Magnetic moments of Ho3Ni2Al9 (Immm)

The starting structure is that of Tb3Pt2Ga9 (Immm), with Tb replaced by Ho, Pt replaced by Ni, and Ga replaced by Al.

Method
VASP relaxed the atoms and the lattice in PBE, with PBE PAW potentials (Al, Ni_pv, Ho_3), a 520 eV cutoff, Gaussian smearing of 0.1 eV and 7×7×7 k-points along the computed cell's own vectors. The spins are collinear and spin–orbit coupling is left out, so no moment has an orbital part. An atom's moment is the part within a sphere round it, so the atoms' moments needn't add up to the cell's.

Computing times, on virtual CPUs of a shared Intel Xeon server
Method | k-points | Work | Runs | Total CPU time
PBE (VASP) | 7×7×7 | 1 cell of 14 atoms, relaxed | 6 | 7.5 h
A total includes any relaxation, mostly from another method's geometry, and further runs for band edges, spin states, other properties or references, whose cells and meshes can differ.

The 4f electrons of Ho are frozen in the core, as in Ho³⁺, so no computed moment includes theirs. By Hund's rules the free ion has 10 μB, from spin and orbit together, and a crystal's field can lower that. The PBE formation energy is against the pure elements, each relaxed by the same method, and has no fitted corrections. In a test on known compounds, such values lay typically 0.05 eV per atom from measured enthalpies, and over 0.18 in one case of ten. It doesn't show whether the crystal is stable against other compounds.

Structure
The crystal is orthorhombic, Immm (No. 71), with a = 4.220 Å, b = 9.874 Å, c = 12.076 Å. These and the sites are of the conventional cell, and the computed one has 14 atoms.

Element | Site | Position | Spin moment in PBE, without the 4f electrons of Ho (μB)
Al | 2d | 0, 1/2, 0 | 0.00
Al | 8l | 0, 0.3656, 0.3447 | 0.00
Al | 8l | 0, 0.2821, 0.1230 | 0.00
Ni | 4h | 0, 0.2042, 1/2 | 0.00
Ho | 2a | 0, 0, 0 | 0.00
Ho | 4i | 0, 0, 0.3102 | 0.00

Results
Net spin moment of the 14-atom cell, without the 4f electrons of Ho: PBE gives 0.00 μB
Formation energy: PBE gives −0.512 eV/atom
Volume: PBE gives 17.97 Å³ per atom

In PBE the state given has no atom with a moment of 0.1 μB or more, and no gap or one of under 0.1 eV. Its spins started with sizes of 1.5 μB on Ni. The crystal was first relaxed from a start with parallel spins, and two other patterns of signs were then tried at that geometry. Both ended with much the same moments as the first. An order that wasn't tried may lie lower. The relaxation kept the symmetry of the atoms and their starting spins. Any distortions of under 0.02 Å were then averaged out.